Relaxed structures: AlN

In AlN, a fraction x of the N atoms was replaced by P. Every composition used one cell of 12 atoms with 6 of these sites, and the atoms and the lattice relaxed.

Al3PN2 (Cmc21), relaxed in PBEsol (VASP):
{"group": "Cmc2_1", "cell": {"a": 10.153, "b": 5.763, "c": 5.332}, "sites": [["Al", "4a", 0, 0.2704, 0.941], ["Al", "8b", 0.1929, 0.1462, 0.525], ["N", "8b", 0.1768, 0.1554, 0.8826], ["P", "4a", 0, 0.3237, 0.3838]]}

Al6P5N (P31m), relaxed in PBEsol (VASP):
{"group": "P31m", "cell": {"a": 6.453, "c": 6.093}, "sites": [["Al", "1a", 0, 0, 0.0639], ["Al", "2b", "1/3", "2/3", 0.9928], ["Al", "3c", 0, 0.2855, 0.4871], ["N", "1a", 0, 0, 0.381], ["P", "2b", "1/3", "2/3", 0.3804], ["P", "3c", 0, 0.3155, 0.8758]]}
